Orthorhombic HfZr2Pt4Ge2Si2 from first principles

HfZr2Pt4Ge2Si2 was modelled from HfZr2Ni4Ge2Si2 (Immm) by replacing Ni by Pt.

r2SCAN: meta-GGA DFT, gave the structure
HSE06: hybrid DFT, relaxed for itself
PBEsol: plane-wave DFT, relaxed for itself
PET-OMat-S: machine-learned potential, relaxed for itself

Computing times, on virtual CPUs of a shared AMD EPYC server
Method | k-points | One run
r2SCAN | 8×8×8 | 2.6 min on 1 CPU
PBEsol | 8×8×8 | 1.7 min on 1 CPU
r2SCAN (second run) | 8×8×8 | 1.7 min on 1 CPU
HSE06 | 8×8×8 | 62 s on 16 CPUs
HSEsol | 8×8×8 | 67 s on 16 CPUs
PET-OMat-S | n/a | under 1 s on 1 CPU
One run is the wall time to compute the 11-atom cell from scratch, at fixed geometry with those k-points, plus any analysis of its bands, orbitals and charges, which differs between methods.

HSE06 tends to make a metal's bands too wide and its moments too large, so a GGA is often nearer to measurement. The density of states is a broadened average over interpolated bands, and can be 20% or more from the value at the Fermi level itself.

The crystal is orthorhombic (Immm). Its primitive cell in POSCAR format:
HfZr2Pt4Ge2Si2
1.0
-4.0379 0 0
0 6.806 0
2.0189 -3.403 -6.6432
Si Pt Ge Zr Hf
2 4 2 2 1
Direct
0.7887 0.7887 0.5774
0.2113 0.2113 0.4226
0.6781 0.9725 0.3561
0.3219 0.0275 0.6439
0.6781 0.3836 0.3561
0.3219 0.6164 0.6439
0.5 0.6963 0
0.5 0.3037 0
0.1221 0.6221 0.2442
0.8779 0.3779 0.7558
0 0 0

At 0 K, PBEsol finds no imaginary vibration at the zone centre.

Property | Method and value
Formation energy (eV/atom) | r2SCAN gives −0.962, HSE06 gives −1.064, PBEsol gives −0.962, PET-OMat-S gives −0.900
Volume per atom (Å³) | r2SCAN gives 16.60, HSE06 gives 16.49, PBEsol gives 16.35, PET-OMat-S gives 16.83
Bulk modulus (GPa) | r2SCAN gives 190, PBEsol gives 194, PET-OMat-S gives 175
Density of states within 0.4 eV of E_F (states/eV per atom) | r2SCAN gives 0.27, HSE06 gives 0.19, PBEsol gives 0.32
Shear modulus (GPa) | r2SCAN gives 85, PBEsol gives 85, PET-OMat-S gives 69
Debye temperature from elasticity (K) | r2SCAN gives 344, PBEsol gives 343, PET-OMat-S gives 312

It has no band gap in r2SCAN. It has none in HSE06 or HSEsol either.